Relaxed structures: Nb3Si

In Nb3Si, one Nb atom in 24 was replaced by Li, Ca or Pd. All runs used one cell of 32 atoms, in which the atoms and the lattice relaxed.

Li substituting for Nb in Nb3Si (Pm-3n), 1 in 24, relaxed in r2SCAN:
{"group": "I-4m2", "cell": {"a": 10.177, "c": 10.192}, "sites": [["Li", "2d", 0, 0.5, 0.75], ["Nb", "2a", 0, 0, 0], ["Nb", "2b", 0, 0, 0.5], ["Nb", "2c", 0, 0.5, 0.25], ["Nb", "4e", 0, 0, 0.2482], ["Nb", "4f", 0, 0.5, 0.0027], ["Nb", "16j", 0.1233, 0.2494, 0.6231], ["Nb", "16j", 0.1266, 0.2496, 0.1263], ["Si", "8i", 0, 0.2468, 0.88], ["Si", "8i", 0, 0.2484, 0.3749]]}

Li substituting for Nb in Nb3Si (Pm-3n), 1 in 24, relaxed in PBEsol:
{"group": "I-4m2", "cell": {"a": 10.103, "c": 10.116}, "sites": [["Li", "2d", 0, 0.5, 0.75], ["Nb", "2a", 0, 0, 0], ["Nb", "2b", 0, 0, 0.5], ["Nb", "2c", 0, 0.5, 0.25], ["Nb", "4e", 0, 0, 0.2483], ["Nb", "4f", 0, 0.5, 0.0024], ["Nb", "16j", 0.1233, 0.2496, 0.6236], ["Nb", "16j", 0.1263, 0.2496, 0.1259], ["Si", "8i", 0, 0.2469, 0.8796], ["Si", "8i", 0, 0.2486, 0.3748]]}

Li substituting for Nb in Nb3Si (Pm-3n), 1 in 24, relaxed in r2SCAN+SOC:
{"group": "I-4m2", "cell": {"a": 10.175, "c": 10.196}, "sites": [["Li", "2d", 0, 0.5, 0.75], ["Nb", "2a", 0, 0, 0], ["Nb", "2b", 0, 0, 0.5], ["Nb", "2c", 0, 0.5, 0.25], ["Nb", "4e", 0, 0, 0.2481], ["Nb", "4f", 0, 0.5, 0.0028], ["Nb", "16j", 0.1232, 0.2493, 0.6229], ["Nb", "16j", 0.1267, 0.2495, 0.1263], ["Si", "8i", 0, 0.2467, 0.8801], ["Si", "8i", 0, 0.2482, 0.3749]]}

Li substituting for Nb in Nb3Si (Pm-3n), 1 in 24, relaxed in HSE06:
{"group": "I-4m2", "cell": {"a": 10.138, "c": 10.165}, "sites": [["Li", "2d", 0, 0.5, 0.75], ["Nb", "2a", 0, 0, 0], ["Nb", "2b", 0, 0, 0.5], ["Nb", "2c", 0, 0.5, 0.25], ["Nb", "4e", 0, 0, 0.2479], ["Nb", "4f", 0, 0.5, 0.0043], ["Nb", "16j", 0.1229, 0.2493, 0.6216], ["Nb", "16j", 0.1273, 0.2493, 0.1274], ["Si", "8i", 0, 0.246, 0.8816], ["Si", "8i", 0, 0.2475, 0.3751]]}

Ca substituting for Nb in Nb3Si (Pm-3n), 1 in 24, relaxed in r2SCAN:
{"group": "I-4m2", "cell": {"a": 10.238, "c": 10.299}, "sites": [["Ca", "2d", 0, 0.5, 0.75], ["Nb", "2a", 0, 0, 0], ["Nb", "2b", 0, 0, 0.5], ["Nb", "2c", 0, 0.5, 0.25], ["Nb", "4e", 0, 0, 0.2498], ["Nb", "4f", 0, 0.5, 0.013], ["Nb", "16j", 0.1244, 0.2455, 0.6173], ["Nb", "16j", 0.1268, 0.2484, 0.129], ["Si", "8i", 0, 0.2413, 0.8827], ["Si", "8i", 0, 0.2464, 0.3728]]}

Ca substituting for Nb in Nb3Si (Pm-3n), 1 in 24, relaxed in PBEsol:
{"group": "I-4m2", "cell": {"a": 10.162, "c": 10.21}, "sites": [["Ca", "2d", 0, 0.5, 0.75], ["Nb", "2a", 0, 0, 0], ["Nb", "2b", 0, 0, 0.5], ["Nb", "2c", 0, 0.5, 0.25], ["Nb", "4e", 0, 0, 0.2496], ["Nb", "4f", 0, 0.5, 0.0116], ["Nb", "16j", 0.1244, 0.246, 0.6182], ["Nb", "16j", 0.1264, 0.2484, 0.1284], ["Si", "8i", 0, 0.2419, 0.882], ["Si", "8i", 0, 0.2472, 0.3731]]}

Ca substituting for Nb in Nb3Si (Pm-3n), 1 in 24, relaxed in r2SCAN+SOC:
{"group": "I-4m2", "cell": {"a": 10.239, "c": 10.299}, "sites": [["Ca", "2d", 0, 0.5, 0.75], ["Nb", "2a", 0, 0, 0], ["Nb", "2b", 0, 0, 0.5], ["Nb", "2c", 0, 0.5, 0.25], ["Nb", "4e", 0, 0, 0.2497], ["Nb", "4f", 0, 0.5, 0.0129], ["Nb", "16j", 0.1244, 0.2455, 0.6171], ["Nb", "16j", 0.1269, 0.2484, 0.1291], ["Si", "8i", 0, 0.2413, 0.8829], ["Si", "8i", 0, 0.2464, 0.3729]]}

Ca substituting for Nb in Nb3Si (Pm-3n), 1 in 24, relaxed in HSE06:
{"group": "I-4m2", "cell": {"a": 10.197, "c": 10.296}, "sites": [["Ca", "2d", 0, 0.5, 0.75], ["Nb", "2a", 0, 0, 0], ["Nb", "2b", 0, 0, 0.5], ["Nb", "2c", 0, 0.5, 0.25], ["Nb", "4e", 0, 0, 0.2496], ["Nb", "4f", 0, 0.5, 0.0149], ["Nb", "16j", 0.1239, 0.2455, 0.6153], ["Nb", "16j", 0.1276, 0.2482, 0.1305], ["Si", "8i", 0, 0.2408, 0.8856], ["Si", "8i", 0, 0.2455, 0.3726]]}

Pd substituting for Nb in Nb3Si (Pm-3n), 1 in 24, relaxed in r2SCAN:
{"group": "I-4m2", "cell": {"a": 10.162, "c": 10.204}, "sites": [["Nb", "2a", 0, 0, 0], ["Nb", "2b", 0, 0, 0.5], ["Nb", "2c", 0, 0.5, 0.25], ["Nb", "4e", 0, 0, 0.2483], ["Nb", "4f", 0, 0.5, 0.0036], ["Nb", "16j", 0.1237, 0.2499, 0.625], ["Nb", "16j", 0.1266, 0.2501, 0.1251], ["Pd", "2d", 0, 0.5, 0.75], ["Si", "8i", 0, 0.2456, 0.8797], ["Si", "8i", 0, 0.2488, 0.3758]]}

Pd substituting for Nb in Nb3Si (Pm-3n), 1 in 24, relaxed in PBEsol:
{"group": "I-4m2", "cell": {"a": 10.088, "c": 10.131}, "sites": [["Nb", "2a", 0, 0, 0], ["Nb", "2b", 0, 0, 0.5], ["Nb", "2c", 0, 0.5, 0.25], ["Nb", "4e", 0, 0, 0.2484], ["Nb", "4f", 0, 0.5, 0.0038], ["Nb", "16j", 0.1236, 0.2502, 0.6253], ["Nb", "16j", 0.1263, 0.2501, 0.125], ["Pd", "2d", 0, 0.5, 0.75], ["Si", "8i", 0, 0.2459, 0.8794], ["Si", "8i", 0, 0.2488, 0.3756]]}

Pd substituting for Nb in Nb3Si (Pm-3n), 1 in 24, relaxed in r2SCAN+SOC:
{"group": "I-4m2", "cell": {"a": 10.163, "c": 10.201}, "sites": [["Nb", "2a", 0, 0, 0], ["Nb", "2b", 0, 0, 0.5], ["Nb", "2c", 0, 0.5, 0.25], ["Nb", "4e", 0, 0, 0.2482], ["Nb", "4f", 0, 0.5, 0.0036], ["Nb", "16j", 0.1237, 0.2499, 0.6249], ["Nb", "16j", 0.1268, 0.2501, 0.1252], ["Pd", "2d", 0, 0.5, 0.75], ["Si", "8i", 0, 0.2456, 0.8799], ["Si", "8i", 0, 0.2488, 0.3757]]}

Pd substituting for Nb in Nb3Si (Pm-3n), 1 in 24, relaxed in HSE06:
{"group": "I-4m2", "cell": {"a": 10.133, "c": 10.156}, "sites": [["Nb", "2a", 0, 0, 0], ["Nb", "2b", 0, 0, 0.5], ["Nb", "2c", 0, 0.5, 0.25], ["Nb", "4e", 0, 0, 0.2479], ["Nb", "4f", 0, 0.5, 0.0045], ["Nb", "16j", 0.1242, 0.2494, 0.6243], ["Nb", "16j", 0.1279, 0.2503, 0.1257], ["Pd", "2d", 0, 0.5, 0.75], ["Si", "8i", 0, 0.2452, 0.8805], ["Si", "8i", 0, 0.2484, 0.376]]}
